Relaxed structures: CdCoO3

Hydrostatic pressure was applied to CdCoO3. The atoms and the lattice relaxed at each pressure.

CdCoO3 (P4/mmm), spin-polarized, unstable to distortion according to a learned potential, relaxed in PBEsol (VASP):
{"group": "P4/mmm", "cell": {"a": 3.604, "c": 3.941}, "sites": [["Cd", "1b", 0, 0, 0.5], ["Co", "1c", 0.5, 0.5, 0], ["O", "1d", 0.5, 0.5, 0.5], ["O", "2f", 0, 0.5, 0]]}

CdCoO3 (P4/mmm), at 2 GPa, spin-polarized, relaxed in PBEsol (VASP):
{"group": "P4/mmm", "cell": {"a": 3.599, "c": 3.907}, "sites": [["Cd", "1b", 0, 0, 0.5], ["Co", "1c", 0.5, 0.5, 0], ["O", "1d", 0.5, 0.5, 0.5], ["O", "2f", 0, 0.5, 0]]}

CdCoO3 (P4/mmm), at 4 GPa, spin-polarized, relaxed in PBEsol (VASP):
{"group": "P4/mmm", "cell": {"a": 3.595, "c": 3.875}, "sites": [["Cd", "1b", 0, 0, 0.5], ["Co", "1c", 0.5, 0.5, 0], ["O", "1d", 0.5, 0.5, 0.5], ["O", "2f", 0, 0.5, 0]]}

CdCoO3 (P4/mmm), at 6 GPa, spin-polarized, relaxed in PBEsol (VASP):
{"group": "P4/mmm", "cell": {"a": 3.59, "c": 3.845}, "sites": [["Cd", "1b", 0, 0, 0.5], ["Co", "1c", 0.5, 0.5, 0], ["O", "1d", 0.5, 0.5, 0.5], ["O", "2f", 0, 0.5, 0]]}

CdCoO3 (P4/mmm), at 8 GPa, spin-polarized, relaxed in PBEsol (VASP):
{"group": "P4/mmm", "cell": {"a": 3.585, "c": 3.819}, "sites": [["Cd", "1b", 0, 0, 0.5], ["Co", "1c", 0.5, 0.5, 0], ["O", "1d", 0.5, 0.5, 0.5], ["O", "2f", 0, 0.5, 0]]}
